Relaxed structures: NbPd6Cu

One point defect at a time was put into NbPd6Cu: Pd-on-Cu antisite; Cu-on-Nb antisite; Pd vacancy (next to 4 Nb and 8 Pd). The perfect cell has 32 atoms. Its lattice was held, and the atoms relaxed.

NbPd6Cu (P4/mmm), relaxed in r2SCAN+D3(BJ):
{"group": "P4/mmm", "cell": {"a": 3.885, "c": 7.676}, "sites": [["Cu", "1b", 0, 0, 0.5], ["Nb", "1a", 0, 0, 0], ["Pd", "1c", 0.5, 0.5, 0], ["Pd", "1d", 0.5, 0.5, 0.5], ["Pd", "4i", 0, 0.5, 0.2499]]}

A neutral Pd-on-Cu antisite in NbPd6Cu (P4/mmm), 32-atom cell, relaxed in r2SCAN:
{"group": "I4/mmm", "cell": {"a": 7.812, "c": 15.466}, "sites": [["Cu", "2b", 0, 0, 0.5], ["Cu", "4c", 0, 0.5, 0], ["Nb", "4d", 0, 0.5, 0.25], ["Nb", "4e", 0, 0, 0.2497], ["Pd", "2a", 0, 0, 0], ["Pd", "8f", 0.25, 0.25, 0.25], ["Pd", "8h", 0.2486, 0.2486, 0.5], ["Pd", "16n", 0, 0.2489, 0.3744], ["Pd", "16n", 0, 0.2525, 0.1267]]}

A neutral Pd-on-Cu antisite in NbPd6Cu (P4/mmm), 32-atom cell, relaxed in PBEsol:
{"group": "I4/mmm", "cell": {"a": 7.752, "c": 15.368}, "sites": [["Cu", "2b", 0, 0, 0.5], ["Cu", "4c", 0, 0.5, 0], ["Nb", "4d", 0, 0.5, 0.25], ["Nb", "4e", 0, 0, 0.2497], ["Pd", "2a", 0, 0, 0], ["Pd", "8f", 0.25, 0.25, 0.25], ["Pd", "8h", 0.249, 0.249, 0.5], ["Pd", "16n", 0, 0.249, 0.3748], ["Pd", "16n", 0, 0.2523, 0.1262]]}

A neutral Pd-on-Cu antisite in NbPd6Cu (P4/mmm), 32-atom cell, relaxed in r2SCAN+D3(BJ):
{"group": "I4/mmm", "cell": {"a": 7.77, "c": 15.352}, "sites": [["Cu", "2b", 0, 0, 0.5], ["Cu", "4c", 0, 0.5, 0], ["Nb", "4d", 0, 0.5, 0.25], ["Nb", "4e", 0, 0, 0.2497], ["Pd", "2a", 0, 0, 0], ["Pd", "8f", 0.25, 0.25, 0.25], ["Pd", "8h", 0.2487, 0.2487, 0.5], ["Pd", "16n", 0, 0.2488, 0.3748], ["Pd", "16n", 0, 0.2526, 0.1263]]}

A neutral Cu-on-Nb antisite in NbPd6Cu (P4/mmm), 32-atom cell, relaxed in r2SCAN:
{"group": "I4/mmm", "cell": {"a": 7.812, "c": 15.466}, "sites": [["Cu", "2a", 0, 0, 0], ["Cu", "4d", 0, 0.5, 0.25], ["Cu", "4e", 0, 0, 0.2491], ["Nb", "2b", 0, 0, 0.5], ["Nb", "4c", 0, 0.5, 0], ["Pd", "8f", 0.25, 0.25, 0.25], ["Pd", "8h", 0.2492, 0.2492, 0.5], ["Pd", "16n", 0, 0.2494, 0.3749], ["Pd", "16n", 0, 0.2505, 0.1242]]}

A neutral Cu-on-Nb antisite in NbPd6Cu (P4/mmm), 32-atom cell, relaxed in PBEsol:
{"group": "I4/mmm", "cell": {"a": 7.752, "c": 15.368}, "sites": [["Cu", "2a", 0, 0, 0], ["Cu", "4d", 0, 0.5, 0.25], ["Cu", "4e", 0, 0, 0.2492], ["Nb", "2b", 0, 0, 0.5], ["Nb", "4c", 0, 0.5, 0], ["Pd", "8f", 0.25, 0.25, 0.25], ["Pd", "8h", 0.2494, 0.2494, 0.5], ["Pd", "16n", 0, 0.2497, 0.3747], ["Pd", "16n", 0, 0.2499, 0.1246]]}

A neutral Cu-on-Nb antisite in NbPd6Cu (P4/mmm), 32-atom cell, relaxed in r2SCAN+D3(BJ):
{"group": "I4/mmm", "cell": {"a": 7.77, "c": 15.352}, "sites": [["Cu", "2a", 0, 0, 0], ["Cu", "4d", 0, 0.5, 0.25], ["Cu", "4e", 0, 0, 0.2492], ["Nb", "2b", 0, 0, 0.5], ["Nb", "4c", 0, 0.5, 0], ["Pd", "8f", 0.25, 0.25, 0.25], ["Pd", "8h", 0.2495, 0.2495, 0.5], ["Pd", "16n", 0, 0.2494, 0.3746], ["Pd", "16n", 0, 0.2501, 0.1245]]}

A neutral Pd vacancy (next to 4 Nb and 8 Pd) in NbPd6Cu (P4/mmm), 32-atom cell, relaxed in r2SCAN:
{"group": "I4/mmm", "cell": {"a": 7.812, "c": 15.466}, "sites": [["Cu", "8f", 0.25, 0.25, 0.25], ["Nb", "8h", 0.2473, 0.2473, 0.5], ["Pd", "2a", 0, 0, 0], ["Pd", "4c", 0, 0.5, 0], ["Pd", "4d", 0, 0.5, 0.25], ["Pd", "4e", 0, 0, 0.2508], ["Pd", "16n", 0, 0.2446, 0.3792], ["Pd", "16n", 0, 0.2511, 0.1244]]}

A neutral Pd vacancy (next to 4 Nb and 8 Pd) in NbPd6Cu (P4/mmm), 32-atom cell, relaxed in PBEsol:
{"group": "I4/mmm", "cell": {"a": 7.752, "c": 15.368}, "sites": [["Cu", "8f", 0.25, 0.25, 0.25], ["Nb", "8h", 0.2467, 0.2467, 0.5], ["Pd", "2a", 0, 0, 0], ["Pd", "4c", 0, 0.5, 0], ["Pd", "4d", 0, 0.5, 0.25], ["Pd", "4e", 0, 0, 0.2505], ["Pd", "16n", 0, 0.2449, 0.3783], ["Pd", "16n", 0, 0.2511, 0.1246]]}

A neutral Pd vacancy (next to 4 Nb and 8 Pd) in NbPd6Cu (P4/mmm), 32-atom cell, relaxed in r2SCAN+D3(BJ):
{"group": "I4/mmm", "cell": {"a": 7.77, "c": 15.352}, "sites": [["Cu", "8f", 0.25, 0.25, 0.25], ["Nb", "8h", 0.2466, 0.2466, 0.5], ["Pd", "2a", 0, 0, 0], ["Pd", "4c", 0, 0.5, 0], ["Pd", "4d", 0, 0.5, 0.25], ["Pd", "4e", 0, 0, 0.2504], ["Pd", "16n", 0, 0.2444, 0.3787], ["Pd", "16n", 0, 0.2513, 0.1247]]}
